Relaxed structures: Sn2S3Se

Biaxial strain was applied to Sn2S3Se in the (001) plane. Positive strain is tensile. Indices refer to the conventional cell of the ordered crystal (P21/m). On the hexagonal axes of the simpler crystal in which S and Se aren't told apart, (001) is of the type {0001}. The atoms and the rest of the lattice relaxed, so that the only stress is the imposed one.

Sn2S3Se (P21/m), relaxed in PBE+D3(BJ) (VASP):
{"group": "P2_1/m", "cell": {"a": 6.421, "b": 3.713, "c": 11.728, "beta": 90.06}, "sites": [["S", "2e", 0.0857, 0.75, 0.6242], ["S", "2e", 0.4179, 0.75, 0.8744], ["S", "2e", 0.4186, 0.75, 0.3745], ["Se", "2e", 0.0843, 0.75, 0.1387], ["Sn", "2e", 0.2503, 0.25, 0.4985], ["Sn", "2e", 0.2535, 0.25, 0.999]]}

Sn2S3Se (P21/m), -0.75% biaxial strain in the (001) plane, relaxed in PBE+D3(BJ) (VASP):
{"group": "P2_1/m", "cell": {"a": 6.373, "b": 3.685, "c": 11.81, "beta": 90.04}, "sites": [["S", "2e", 0.0856, 0.75, 0.6242], ["S", "2e", 0.4181, 0.75, 0.8745], ["S", "2e", 0.4187, 0.75, 0.3746], ["Se", "2e", 0.0844, 0.75, 0.1385], ["Sn", "2e", 0.2503, 0.25, 0.4985], ["Sn", "2e", 0.2532, 0.25, 0.9989]]}

Sn2S3Se (P21/m), -1.5% biaxial strain in the (001) plane, relaxed in PBE+D3(BJ) (VASP):
{"group": "P2_1/m", "cell": {"a": 6.325, "b": 3.657, "c": 11.888, "beta": 90.02}, "sites": [["S", "2e", 0.0856, 0.75, 0.6242], ["S", "2e", 0.4183, 0.75, 0.8745], ["S", "2e", 0.4187, 0.75, 0.3746], ["Se", "2e", 0.0846, 0.75, 0.1384], ["Sn", "2e", 0.2503, 0.25, 0.4985], ["Sn", "2e", 0.253, 0.25, 0.9987]]}

Sn2S3Se (P21/m), -2.25% biaxial strain in the (001) plane, relaxed in PBE+D3(BJ) (VASP):
{"group": "P2_1/m", "cell": {"a": 6.277, "b": 3.629, "c": 11.96, "beta": 90.01}, "sites": [["S", "2e", 0.0856, 0.75, 0.6243], ["S", "2e", 0.4185, 0.75, 0.8745], ["S", "2e", 0.4188, 0.75, 0.3745], ["Se", "2e", 0.0847, 0.75, 0.1384], ["Sn", "2e", 0.2503, 0.25, 0.4985], ["Sn", "2e", 0.2527, 0.25, 0.9986]]}

Sn2S3Se (P21/m), -2.25% biaxial strain in the (001) plane, other dimensions held, relaxed in PBE+D3(BJ) (VASP):
{"group": "P2_1/m", "cell": {"a": 6.277, "b": 3.629, "c": 11.729, "beta": 90.05}, "sites": [["S", "2e", 0.0863, 0.75, 0.6263], ["S", "2e", 0.4185, 0.75, 0.8722], ["S", "2e", 0.4193, 0.75, 0.3722], ["Se", "2e", 0.0851, 0.75, 0.1406], ["Sn", "2e", 0.2503, 0.25, 0.498], ["Sn", "2e", 0.2528, 0.25, 0.9984]]}
